Relaxed structures: Sr2HfFeO6

In Sr2HfFeO6, every Fe atom was replaced by La or Pb. Each began in the structure of Sr2HfFeO6, and the atoms and the lattice relaxed within its symmetry.

Sr2HfPbO6 (Fm-3m), unstable to distortion according to a learned potential, relaxed in LDA (Quantum ESPRESSO):
{"group": "Fm-3m", "cell": {"a": 8.235}, "sites": [["Hf", "4b", 0, 0, 0.5], ["O", "24e", 0, 0, 0.2547], ["Pb", "4a", 0, 0, 0], ["Sr", "8c", 0.25, 0.25, 0.25]]}

Sr2HfPbO6 (Fm-3m), held on the lattice of Sr2HfFeO6, relaxed in LDA (Quantum ESPRESSO):
{"group": "Fm-3m", "cell": {"a": 7.733}, "sites": [["Hf", "4b", 0, 0, 0.5], ["O", "24e", 0, 0, 0.2535], ["Pb", "4a", 0, 0, 0], ["Sr", "8c", 0.25, 0.25, 0.25]]}
